Triclinic KCoP2O7 from first principles

The starting structure is that of NaMnP2O7 (P-1), with Mn replaced by Co, and Na replaced by K.

VASP relaxed the atoms and the lattice in PBE+U, with PBE PAW potentials (O, P, K_sv, Co), a 520 eV cutoff, Gaussian smearing of 0.05 eV, U = 3.32 eV on Co d and 4×4×3 k-points along the computed cell's own vectors. r2SCAN was run once at that geometry, with no U, from the same starting spins. The spins are collinear and spin–orbit coupling is left out, so no moment has an orbital part. An atom's moment is the part within a sphere round it, so the atoms' moments needn't add up to the cell's. In a test, such moments on V to Ni lay typically 0.2 to 0.4 μB from measured ordered moments. In a test, a search of spin orders like the one below ended with antiparallel spins for three in four known antiferromagnets, and with parallel ones for seven in eight ferromagnets.

Computing times, on virtual CPUs of a shared Intel Xeon server
Method | k-points | Work | Runs | Total CPU time
PBE+U (VASP) | 4×4×3 | 1 cell of 22 atoms, relaxed | 14 | 23 h
r2SCAN (VASP) | 4×4×3 | 1 cell of 22 atoms, fixed geometry | 1 | 7.2 h
A total includes any relaxation, mostly from another method's geometry, and further runs for band edges, spin states, other properties or references, whose cells and meshes can differ.

The PBE+U formation energy is against the pure elements, each relaxed by the same method but with no U on Co. It includes the fitted corrections of Wang et al. (2021) that the Materials Project uses: −0.687 eV for each O and −1.638 eV for each Co. In a test on known compounds, such values lay typically 0.05 eV per atom from measured enthalpies, and over 0.18 in one case of ten. It doesn't show whether the crystal is stable against other compounds.

The crystal is triclinic (P-1). Its 22-atom cell in extended XYZ format, in Å:
22
Lattice="6.6829 -0.0046 0.0381 2.7798 6.1697 -0.2272 0.9765 -0.3697 7.1787" pbc="T T T"
O 7.129 2.901 3.141
O 3.311 2.894 3.849
O 8 4.362 4.991
O 2.44 1.434 1.999
O 6.405 2.386 5.515
O 4.034 3.41 1.475
O 4.868 5.244 -0.007
O 5.571 0.552 6.996
O 2.99 5.692 1.679
O 7.449 0.104 5.311
O 3.507 3.901 6.798
O 6.933 1.895 0.192
O 5.523 4.425 4.353
O 4.917 1.37 2.636
P 3.634 4.721 0.625
P 6.805 1.075 6.364
P 6.783 3.584 4.51
P 3.657 2.212 2.479
K 7.011 5.076 1.298
K 3.428 0.719 5.692
Co 3.41 4.386 4.919
Co 7.03 1.41 2.07

Spin moments in μB, in the same order of atoms:
PBE+U: −0.17 0.17 0.05 −0.05 0.00 0.00 −0.01 0.01 −0.13 0.13 0.12 −0.12 0.04 −0.04 0.00 0.00 0.00 0.00 0.00 0.00 3.09 −3.09
r2SCAN: −0.19 0.19 0.06 −0.06 0.00 0.00 −0.01 0.01 −0.14 0.14 0.13 −0.13 0.04 −0.04 0.00 0.00 0.00 0.00 0.00 0.00 3.06 −3.06

Net spin moment of the 22-atom cell: PBE+U gives 0.00 μB, r2SCAN gives 0.00 μB
Formation energy: PBE+U gives −2.341 eV/atom
Volume: PBE+U gives 13.42 Å³ per atom

In PBE+U the state given has antiparallel spins that cancel, and a gap at the computed k-points. Its spins started with sizes of 0.6 μB on Co. The crystal was first relaxed from a start with parallel spins, and one other pattern of signs was then tried at that geometry. That lay 32 meV per atom of Co below the first state, so it was relaxed in its turn and is the one given. The first had parallel spins, with a net moment of 8.00 μB for this cell. An order that wasn't tried may lie lower. The relaxation kept the symmetry of the atoms and their starting spins. Any distortions of under 0.02 Å were then averaged out.